SmY2CrCo (Pnnm)

The starting structure is that of Y3Co2 (Pnnm), with the Y on one of its sites replaced by Sm, and the Co on one of its sites replaced by Cr.

Method
VASP relaxed the atoms and the lattice in PBE, with PBE PAW potentials (Cr_pv, Co, Y_sv, Sm_3), a 520 eV cutoff, Gaussian smearing of 0.1 eV and 3×2×7 k-points along the computed cell's own vectors. The spins are collinear and spin–orbit coupling is left out, so no moment has an orbital part. An atom's moment is the part within a sphere round it, so the atoms' moments needn't add up to the cell's. In a test, such moments on V to Ni lay typically 0.2 to 0.4 μB from measured ordered moments. In a test, a search of spin orders like the one below ended with antiparallel spins for three in four known antiferromagnets, and with parallel ones for seven in eight ferromagnets.

Computing times, on virtual CPUs of a shared Intel Xeon server
Method | k-points | Work | Runs | Total CPU time
PBE (VASP) | 3×2×7 | 1 cell of 20 atoms, relaxed | 27 | 55 h
A total includes any relaxation, mostly from another method's geometry, and further runs for band edges, spin states, other properties or references, whose cells and meshes can differ.

The 4f electrons of Sm are frozen in the core, as in Sm³⁺, so no computed moment includes theirs. By Hund's rules the free ion has 0.71 μB, from spin and orbit together, and a crystal's field can lower that. The PBE formation energy is against the pure elements, each relaxed by the same method, and has no fitted corrections. In a test on known compounds, such values lay typically 0.05 eV per atom from measured enthalpies, and over 0.18 in one case of ten.

Structure
The crystal is orthorhombic (Pnnm). Its 20-atom cell in JSON:
{"lattice_angstrom": [[9.7368, 0.0, 0.0], [0.0, 13.2105, 0.0], [0.0, 0.0, 3.7617]], "species": ["Cr", "Cr", "Cr", "Cr", "Co", "Co", "Co", "Co", "Y", "Y", "Y", "Y", "Y", "Y", "Y", "Y", "Sm", "Sm", "Sm", "Sm"], "fractional": [[0.6054, 0.9721, 0.0], [0.1054, 0.5279, 0.5], [0.8946, 0.4721, 0.5], [0.3946, 0.0279, 0.0], [0.8585, 0.2715, 0.5], [0.6415, 0.7715, 0.0], [0.3585, 0.2285, 0.0], [0.1415, 0.7285, 0.5], [0.6246, 0.6113, 0.5], [0.3754, 0.3887, 0.5], [0.3032, 0.6318, 0.0], [0.8754, 0.1113, 0.0], [0.6968, 0.3682, 0.0], [0.1968, 0.1318, 0.5], [0.8032, 0.8682, 0.5], [0.1246, 0.8887, 0.0], [0.4334, 0.842, 0.5], [0.0666, 0.3419, 0.0], [0.9334, 0.658, 0.0], [0.5666, 0.158, 0.5]]}

Spin moments in μB, without the 4f electrons of Sm, in the same order of atoms:
PBE: 2.66 2.66 −2.66 −2.66 −0.26 0.26 −0.26 0.26 0.05 −0.05 −0.09 −0.05 0.09 0.09 −0.09 0.05 0.01 −0.01 0.01 −0.01

Results
Net spin moment of the 20-atom cell, without the 4f electrons of Sm: PBE gives 0.01 μB
Formation energy: PBE gives 0.094 eV/atom
Volume: PBE gives 24.19 Å³ per atom

In PBE the state given has antiparallel spins that cancel, and no gap or one of under 0.1 eV. Its spins started with sizes of 3 μB on Cr. The crystal was first relaxed from a start with parallel spins, and two other patterns of signs were then tried at that geometry. The lower lay 46 meV per atom of Cr below the first state, so it was relaxed in its turn and is the one given. The first had parallel spins, with a net moment of 11.64 μB for this cell. An order that wasn't tried may lie lower. The relaxation kept the symmetry of the atoms and their starting spins. Any distortions of under 0.02 Å were then averaged out.

As the formation energy is positive, the crystal is unstable against its elements in this method.